Relaxed structures: TiO2

The amount of Ca in TiO2 was varied, by putting it in place of one Ti atom in cells of 48, 24 and 12 atoms. In each cell the atoms and the lattice relaxed.

TiO2 (Pnma), relaxed in PBEsol:
{"group": "Pnma", "cell": {"a": 9.388, "b": 2.945, "c": 4.898}, "sites": [["O", "4c", 0.0279, 0.75, 0.2056], ["O", "4c", 0.2338, 0.75, 0.8692], ["Ti", "4c", 0.1368, 0.25, 0.0773]]}

Ca substituting for Ti in TiO2 (Pnma), 6.25% Ca, spin-polarized, relaxed in PBEsol:
48
Lattice="0.0082 5.9773 4.9634 0.0082 -5.9773 4.9634 9.468 0 0.016" pbc="T T T"
O 7.283 0.747 0.787
O 0.227 -0.892 0.925
O 5.073 -0.72 1.552
O 2.679 0.747 1.911
Ti 6.062 -2.259 2.245
Ti 6.062 0.747 2.237
Ti 3.437 -0.697 2.833
Ti 3.437 2.192 2.833
O 6.892 -3.724 3.246
O 6.948 -0.753 3.243
O 6.948 2.247 3.243
O 4.48 -2.235 3.443
O 4.48 3.729 3.443
O 4.514 0.747 3.557
O 9.109 -2.198 3.975
O 9.129 0.747 4.029
O 9.109 3.692 3.975
O 2.242 -3.375 4.068
O 2.242 4.87 4.068
O 2.205 -0.669 4.258
O 2.205 2.164 4.258
Ti 8.197 -3.743 4.738
Ti 8.138 -0.756 4.714
Ti 8.138 2.251 4.714
Ti 8.197 5.238 4.738
Ca 1.542 -5.23 5.023
Ti 1.325 -2.216 5.273
Ti 1.275 0.747 5.266
Ti 1.325 3.711 5.273
O 7.246 -2.225 5.715
O 7.246 3.719 5.715
O 7.253 0.747 5.755
O 0.235 -3.591 5.888
O 0.283 -0.736 5.947
O 0.283 2.23 5.947
O 5.081 -3.763 6.516
O 5.064 -0.746 6.477
O 5.064 2.24 6.477
O 2.601 -2.3 6.656
O 2.601 3.795 6.656
O 2.483 0.747 6.758
Ti 6.07 -2.224 7.208
Ti 6.062 0.747 7.206
Ti 3.441 -0.783 7.672
Ti 3.441 2.277 7.672
O 6.9 -0.759 8.209
O 4.355 0.747 8.423
O 9.006 0.747 8.896

Ca substituting for Ti in TiO2 (Pnma), 6.25% Ca, spin-polarized, relaxed in r2SCAN (doubtful):
48
Lattice="-0.0237 6.0034 4.9337 -0.0237 -6.0034 4.9337 9.6091 0 -0.0451" pbc="T T T"
O 7.359 0.75 0.738
O 5.136 -0.702 1.512
O 2.718 0.75 1.907
Ti 6.114 -2.245 2.121
Ti 6.141 0.75 2.226
Ti 3.53 -0.686 2.82
Ti 3.53 2.187 2.82
O 6.926 -3.728 3.15
O 7.079 -0.783 3.153
O 7.079 2.284 3.153
O 4.545 -2.255 3.405
O 4.545 3.756 3.405
O 4.6 0.75 3.547
O 9.238 -2.305 3.929
O 9.229 0.75 3.919
O 9.238 3.806 3.929
O 2.281 -3.458 4.098
O 2.281 4.959 4.098
O 2.247 -0.686 4.237
O 2.247 2.186 4.237
Ti 8.117 -3.799 4.584
Ti 8.257 -0.733 4.645
Ti 8.257 2.234 4.645
Ti 8.117 5.3 4.584
Ca 1.372 -5.253 5.053
Ti 1.459 -2.172 5.241
Ti 1.459 3.673 5.241
Ti 1.29 0.75 5.288
O 7.279 -2.198 5.601
O 7.356 0.75 5.639
O 7.279 3.699 5.601
O 0.126 -3.443 5.771
O 0.126 4.944 5.771
O 0.29 -0.733 5.885
O 0.29 2.234 5.885
O 5.113 -3.8 6.446
O 5.067 -0.737 6.363
O 5.067 2.238 6.363
O 2.606 -2.321 6.648
O 2.606 3.821 6.648
O 2.505 0.75 6.727
Ti 6.011 0.75 6.998
Ti 6.091 -2.258 7.055
Ti 3.48 -0.782 7.71
Ti 3.48 2.283 7.71
O 6.903 -0.775 8.083
O 4.426 0.75 8.366
O 8.989 0.75 8.785

Ca substituting for Ti in TiO2 (Pnma), 12.5% Ca, spin-polarized, relaxed in PBEsol:
24
Lattice="0.0301 3.0005 4.973 0.0301 -3.0005 4.973 9.9383 0 0.0587" pbc="T T T"
O 5.371 -0.732 1.588
O 2.944 0.75 1.863
Ti 6.362 0.75 2.322
Ti 3.748 -0.686 2.815
O 7.199 -0.753 3.341
O 4.779 0.75 3.569
O 9.2 0.75 3.796
O 9.38 -2.25 4.133
O 2.483 -0.602 4.209
O 2.483 2.102 4.209
Ti 8.437 -0.758 4.775
Ti 8.437 2.258 4.775
Ca 1.423 -2.25 5.235
Ti 1.804 0.75 5.267
O 0.215 -0.352 5.658
O 0.215 1.852 5.658
O 7.593 0.75 5.829
O 7.621 -2.25 5.858
O 5.401 -0.769 6.561
O 2.819 0.75 6.773
Ti 6.322 0.75 7.259
Ti 3.778 -0.814 7.788
O 7.229 -0.747 8.314
O 4.736 0.75 8.466

Ca substituting for Ti in TiO2 (Pnma), 12.5% Ca, spin-polarized, relaxed in r2SCAN:
24
Lattice="0.0453 3.013 4.944 0.0453 -3.013 4.944 9.967 0 0.0886" pbc="T T T"
O 5.386 -0.733 1.585
O 2.959 0.753 1.902
Ti 6.369 0.753 2.308
Ti 3.765 -0.693 2.849
O 7.246 -0.753 3.306
O 4.817 0.753 3.581
O 9.288 0.753 3.731
O 9.435 -2.26 4.105
O 2.509 -0.611 4.244
O 2.509 2.118 4.244
Ti 8.476 -0.777 4.731
Ti 8.476 2.284 4.731
Ca 1.416 -2.26 5.276
Ti 1.818 0.753 5.283
O 0.208 -0.335 5.638
O 0.208 1.841 5.638
O 7.665 -2.26 5.808
O 7.619 0.753 5.764
O 5.431 -0.774 6.529
O 2.832 0.753 6.791
Ti 6.368 0.753 7.195
Ti 3.81 -0.814 7.793
O 7.292 -0.753 8.25
O 4.786 0.753 8.44

Ca substituting for Ti in TiO2 (Pnma), 25% Ca, spin-polarized, relaxed in PBEsol:
12
Lattice="0 3.0469 0 -0.1728 0 5.1163 10.1523 0 -0.3391" pbc="T T T"
Ti 8.356 2.285 0.053
O 0.091 2.285 0.644
O 7.875 0.762 1.061
O 3.169 0.762 1.266
O 5.696 2.285 1.556
Ti 3.634 2.285 2.312
Ti 6.259 0.762 2.533
O 4.657 0.762 3.342
O 2.266 2.285 3.415
O 7.147 2.285 3.639
O 9.249 0.762 4.093
Ca 1.477 0.762 4.749

Ca substituting for Ti in TiO2 (Pnma), 25% Ca, spin-polarized, relaxed in r2SCAN:
12
Lattice="0 3.0615 0 -0.1636 0 5.0628 10.2586 0 -0.3137" pbc="T T T"
Ti 8.435 2.296 0.09
O 0.077 2.296 0.638
O 7.976 0.765 1.09
O 3.229 0.765 1.233
O 5.773 2.296 1.553
Ti 3.684 2.296 2.28
Ti 6.317 0.765 2.538
O 4.705 0.765 3.322
O 2.299 2.296 3.359
O 7.211 2.296 3.647
O 9.366 0.765 4.048
Ca 1.496 0.765 4.696
